Relaxed structures: ZrTi4N5

One point defect at a time was put into ZrTi4N5: N vacancy (site 2 of 3); Zr vacancy; N interstitial. The perfect cell has 40 atoms. Its lattice was held, and the atoms relaxed.

ZrTi4N5 (R-3m), relaxed in r2SCAN:
{"group": "R-3m", "cell": {"a": 3.045, "c": 37.342}, "sites": [["N", "3b", 0, 0, 0.5], ["N", "6c", 0, 0, 0.102], ["N", "6c", 0, 0, 0.2956], ["Ti", "6c", 0, 0, 0.199], ["Ti", "6c", 0, 0, 0.4028], ["Zr", "3a", 0, 0, 0]]}

ZrTi4N5 (R-3m), relaxed in r2SCAN+D3(BJ)-ATM:
{"group": "R-3m", "cell": {"a": 3.037, "c": 37.255}, "sites": [["N", "3b", 0, 0, 0.5], ["N", "6c", 0, 0, 0.102], ["N", "6c", 0, 0, 0.2956], ["Ti", "6c", 0, 0, 0.199], ["Ti", "6c", 0, 0, 0.4028], ["Zr", "3a", 0, 0, 0]]}

A neutral N vacancy (site 2 of 3) in ZrTi4N5 (R-3m), 40-atom cell, relaxed in r2SCAN:
{"group": "R3m", "cell": {"a": 6.089, "c": 37.342}, "sites": [["N", "3a", 0, 0, 0.1019], ["N", "3a", 0, 0, 0.2955], ["N", "3a", 0, 0, 0.5002], ["N", "3a", 0, 0, 0.7045], ["N", "9b", 0.0015, 0.5007, 0.5003], ["N", "9b", 0.1668, 0.3335, 0.4354], ["N", "9b", 0.1669, 0.3338, 0.2313], ["N", "9b", 0.167, 0.3339, 0.0377], ["N", "9b", 0.168, 0.3359, 0.6286], ["Ti", "3a", 0, 0, 0.1994], ["Ti", "3a", 0, 0, 0.4027], ["Ti", "3a", 0, 0, 0.5969], ["Ti", "3a", 0, 0, 0.8009], ["Ti", "9b", 0.0031, 0.5015, 0.8012], ["Ti", "9b", 0.0107, 0.5054, 0.1981], ["Ti", "9b", 0.1669, 0.3338, 0.7362], ["Ti", "9b", 0.172, 0.344, 0.9314], ["Zr", "3a", 0, 0, 0.0003], ["Zr", "9b", 0.1672, 0.3344, 0.3331]]}

A neutral N vacancy (site 2 of 3) in ZrTi4N5 (R-3m), 40-atom cell, relaxed in PBEsol:
{"group": "R3m", "cell": {"a": 6.048, "c": 37.076}, "sites": [["N", "3a", 0, 0, 0.102], ["N", "3a", 0, 0, 0.2955], ["N", "3a", 0, 0, 0.5002], ["N", "3a", 0, 0, 0.7045], ["N", "9b", 0.0017, 0.5009, 0.5004], ["N", "9b", 0.1668, 0.3335, 0.4354], ["N", "9b", 0.1669, 0.3337, 0.2313], ["N", "9b", 0.1669, 0.3338, 0.0378], ["N", "9b", 0.168, 0.3361, 0.6285], ["Ti", "3a", 0, 0, 0.1994], ["Ti", "3a", 0, 0, 0.4027], ["Ti", "3a", 0, 0, 0.5968], ["Ti", "3a", 0, 0, 0.801], ["Ti", "9b", 0.0028, 0.5014, 0.8012], ["Ti", "9b", 0.0116, 0.5058, 0.198], ["Ti", "9b", 0.1669, 0.3339, 0.7362], ["Ti", "9b", 0.1725, 0.3449, 0.9314], ["Zr", "3a", 0, 0, 0.0002], ["Zr", "9b", 0.1671, 0.3342, 0.3331]]}

A neutral N vacancy (site 2 of 3) in ZrTi4N5 (R-3m), 40-atom cell, relaxed in r2SCAN+D3(BJ)-ATM:
{"group": "R3m", "cell": {"a": 6.075, "c": 37.255}, "sites": [["N", "3a", 0, 0, 0.1019], ["N", "3a", 0, 0, 0.2955], ["N", "3a", 0, 0, 0.5002], ["N", "3a", 0, 0, 0.7045], ["N", "9b", 0.0015, 0.5007, 0.5003], ["N", "9b", 0.1667, 0.3335, 0.4354], ["N", "9b", 0.1669, 0.3338, 0.2313], ["N", "9b", 0.167, 0.334, 0.0377], ["N", "9b", 0.168, 0.336, 0.6285], ["Ti", "3a", 0, 0, 0.1993], ["Ti", "3a", 0, 0, 0.4027], ["Ti", "3a", 0, 0, 0.5969], ["Ti", "3a", 0, 0, 0.801], ["Ti", "9b", 0.0031, 0.5015, 0.8012], ["Ti", "9b", 0.0103, 0.5052, 0.1981], ["Ti", "9b", 0.1669, 0.3338, 0.7362], ["Ti", "9b", 0.1718, 0.3436, 0.9313], ["Zr", "3a", 0, 0, 0.0002], ["Zr", "9b", 0.1672, 0.3344, 0.3331]]}

A neutral Zr vacancy in ZrTi4N5 (R-3m), 40-atom cell, relaxed in r2SCAN:
{"group": "R-3m", "cell": {"a": 6.089, "c": 37.342}, "sites": [["N", "3b", 0, 0, 0.5], ["N", "6c", 0, 0, 0.1015], ["N", "6c", 0, 0, 0.2963], ["N", "9d", 0, 0.5, 0.5], ["N", "18h", 0.0012, 0.5006, 0.8983], ["N", "18h", 0.0083, 0.5041, 0.2954], ["Ti", "6c", 0, 0, 0.1996], ["Ti", "6c", 0, 0, 0.4046], ["Ti", "18h", 0.0034, 0.5017, 0.801], ["Ti", "18h", 0.0091, 0.5045, 0.599], ["Zr", "9e", 0, 0.5, 0]]}

A neutral Zr vacancy in ZrTi4N5 (R-3m), 40-atom cell, relaxed in r2SCAN+D3(BJ)-ATM:
{"group": "R-3m", "cell": {"a": 6.075, "c": 37.255}, "sites": [["N", "3b", 0, 0, 0.5], ["N", "6c", 0, 0, 0.1015], ["N", "6c", 0, 0, 0.2962], ["N", "9d", 0, 0.5, 0.5], ["N", "18h", 0.0012, 0.5006, 0.8983], ["N", "18h", 0.0079, 0.5039, 0.2955], ["Ti", "6c", 0, 0, 0.1996], ["Ti", "6c", 0, 0, 0.4046], ["Ti", "18h", 0.0034, 0.5017, 0.801], ["Ti", "18h", 0.009, 0.5045, 0.5989], ["Zr", "9e", 0, 0.5, 0]]}

A neutral N interstitial in ZrTi4N5 (R-3m), 40-atom cell, relaxed in r2SCAN:
41
Lattice="-3.0446 -5.2733 0 -6.0891 0 0 3.0446 1.7578 -12.4474" pbc="T T T"
Zr -1.48 -0.953 -12.377
Zr -4.52 -0.949 -12.37
Zr -2.998 1.688 -12.41
Zr 0.048 1.694 -12.377
N -4.553 -2.699 -10.996
N -1.49 -2.698 -10.994
N 0.022 -0.055 -10.996
N -3.021 -0.045 -10.996
Ti -3.043 -1.802 -9.822
Ti 0.001 -1.801 -9.824
Ti -1.526 0.838 -9.819
Ti 1.523 0.835 -9.824
N -3.067 -3.551 -8.629
N -6.109 -3.547 -8.633
N -4.601 -0.902 -8.638
N -1.54 -0.906 -8.629
Ti -1.548 -2.665 -7.465
Ti -4.614 -2.639 -7.432
Ti -3.103 -0.023 -7.432
Ti -0.05 -0.014 -7.431
N -3.179 -1.723 -6.28
N -1.606 0.884 -6.274
N -0.053 -1.789 -6.234
N 1.485 0.876 -6.234
Ti -3.087 -3.374 -5.118
Ti -1.703 -0.978 -5.118
Ti -6.134 -3.532 -4.986
Ti -4.685 -0.854 -4.931
N -0.356 0.163 -4.306
N -4.567 -2.679 -3.78
N -1.524 -2.679 -3.78
N -3.045 -0.043 -3.78
N 0.354 -0.247 -3.242
Ti -4.454 -4.502 -2.611
Ti -2.994 -1.83 -2.557
Ti -7.427 -4.382 -2.439
Ti -6.045 -1.988 -2.439
N -5.955 -3.636 -1.283
N -2.99 -3.567 -1.331
N -4.481 -0.971 -1.29
N -1.488 -0.965 -1.331

A neutral N interstitial in ZrTi4N5 (R-3m), 40-atom cell, relaxed in PBEsol:
41
Lattice="-3.0239 -5.2375 0 -6.0477 0 0 3.0239 1.7458 -12.3585" pbc="T T T"
Zr -4.491 -0.941 -12.284
Zr -1.468 -0.944 -12.287
Zr -2.979 1.677 -12.321
Zr 0.047 1.679 -12.287
N -4.522 -2.679 -10.915
N -1.482 -2.679 -10.912
N 0.023 -0.056 -10.913
N -3.001 -0.046 -10.915
Ti 0 -1.789 -9.752
Ti 1.512 0.83 -9.752
Ti -3.022 -1.789 -9.749
Ti -1.514 0.831 -9.748
N -6.068 -3.522 -8.57
N -3.045 -3.528 -8.566
N -4.569 -0.896 -8.574
N -1.528 -0.9 -8.566
Ti -4.582 -2.624 -7.383
Ti -1.541 -2.644 -7.406
Ti -3.08 -0.021 -7.383
Ti -0.047 -0.016 -7.377
N -0.05 -1.777 -6.189
N -3.159 -1.711 -6.241
N -1.59 0.875 -6.223
N 1.477 0.868 -6.189
Ti -3.062 -3.349 -5.08
Ti -1.692 -0.975 -5.08
Ti -6.09 -3.51 -4.954
Ti -4.643 -0.854 -4.902
N -0.352 0.161 -4.278
N -4.536 -2.661 -3.754
N -1.513 -2.661 -3.754
N -3.024 -0.042 -3.754
N 0.35 -0.245 -3.218
Ti -4.432 -4.467 -2.588
Ti -2.978 -1.815 -2.537
Ti -7.377 -4.347 -2.425
Ti -6.009 -1.977 -2.425
N -5.914 -3.611 -1.269
N -2.972 -3.543 -1.326
N -4.457 -0.961 -1.291
N -1.479 -0.956 -1.326

A neutral N interstitial in ZrTi4N5 (R-3m), 40-atom cell, relaxed in r2SCAN+D3(BJ)-ATM:
41
Lattice="-3.0375 -5.2611 0 -6.075 0 0 3.0375 1.7537 -12.4184" pbc="T T T"
Zr -2.991 1.684 -12.381
Zr -4.51 -0.946 -12.341
Zr -1.477 -0.95 -12.348
Zr 0.047 1.69 -12.348
N -4.543 -2.693 -10.968
N -1.487 -2.692 -10.967
N 0.022 -0.055 -10.969
N -3.014 -0.045 -10.968
Ti -3.036 -1.797 -9.798
Ti 0.001 -1.797 -9.8
Ti -1.522 0.836 -9.795
Ti 1.519 0.834 -9.8
N -6.095 -3.538 -8.613
N -3.06 -3.543 -8.608
N -4.59 -0.9 -8.617
N -1.536 -0.904 -8.608
Ti -1.545 -2.658 -7.446
Ti -4.603 -2.633 -7.415
Ti -3.096 -0.022 -7.415
Ti -0.049 -0.015 -7.413
N -3.172 -1.719 -6.266
N -1.601 0.882 -6.259
N -0.052 -1.785 -6.219
N 1.482 0.873 -6.219
Ti -3.078 -3.366 -5.106
Ti -1.699 -0.977 -5.106
Ti -6.119 -3.525 -4.974
Ti -4.672 -0.852 -4.921
N -0.355 0.162 -4.297
N -4.556 -2.673 -3.772
N -1.52 -2.672 -3.771
N -3.038 -0.043 -3.772
N 0.353 -0.247 -3.235
Ti -4.444 -4.492 -2.605
Ti -2.989 -1.825 -2.552
Ti -7.41 -4.37 -2.434
Ti -6.032 -1.984 -2.434
N -5.94 -3.628 -1.281
N -2.984 -3.558 -1.33
N -4.471 -0.969 -1.29
N -1.485 -0.962 -1.33
